TlCdFI2 (P21/m)

This crystal was built from TlCdFBr2 (P21/m) by replacing Br by I.

Structure relaxed by rVV10 in our DFT code. Also run on that structure: the hybrid HSE06 (our DFT code). Relaxed separately: r2SCAN+rVV10 (our DFT code).

Computing times, on virtual CPUs of a shared AMD EPYC server
Method | k-points | One run
rVV10 (our DFT code) | 4×7×3 | 72 s on 1 CPU
r2SCAN+rVV10 (our DFT code) | 4×7×3 | 29 s on 2 CPUs
DD-PBE0 (VASP) | 2×4×2 | not given
HSE06 (our DFT code) | 2×4×2 | 50 s on 2 CPUs
One run is the wall time to compute the 10-atom cell from scratch, at fixed geometry with those k-points, plus any analysis of its bands, orbitals and charges, which differs between methods. One run of DD-PBE0 (VASP) leaves out the run for its permittivity. Semilocal runs correct the energies, forces and stresses of HSE06 (our DFT code) for a coarse k-mesh, and a single run's time leaves them out.

Spin-orbit coupling is left out of the properties listed below, though the crystal holds I and Tl. The formation energy's elemental references include the I2 molecule. The HSE06 k-mesh is coarse, which can put its gap about 0.05 eV off. The geometry comes from the rVV10 functional, which tends to make lattice constants too large, by up to about 3%.

The crystal is monoclinic (P21/m). Its primitive cell in JSON:
{"lattice_angstrom": [[0.0, 8.1536, -0.0518], [4.3589, 0.0, 0.0], [0.0, -5.6565, -8.7689]], "species": ["F", "F", "I", "I", "I", "I", "Cd", "Cd", "Tl", "Tl"], "fractional": [[0.9219, 0.75, 0.8556], [0.0781, 0.25, 0.1444], [0.2652, 0.75, 0.5192], [0.7348, 0.25, 0.4808], [0.7194, 0.75, 0.1322], [0.2806, 0.25, 0.8678], [0.0095, 0.75, 0.6843], [0.9905, 0.25, 0.3157], [0.2596, 0.75, 0.1442], [0.7404, 0.25, 0.8558]]}

At 0 K, rVV10 finds no imaginary vibration at the zone centre.

Property | Method and value
Band gap (eV) | rVV10 gives 2.11, HSE06 gives 3.20, r2SCAN+rVV10 gives 2.98
Formation energy (eV/atom) | rVV10 gives −1.299, r2SCAN+rVV10 gives −1.366
Volume per atom (Å³) | rVV10 gives 31.29, r2SCAN+rVV10 gives 32.05
Bulk modulus (GPa) | rVV10 gives 17, r2SCAN+rVV10 gives 11

In rVV10 the gap is indirect; the valence edge is mainly I p; the conduction edge is mainly Cd s and I p. Local-orbital LDA in the program CP2K has no result, as it relaxes the crystal to another structure.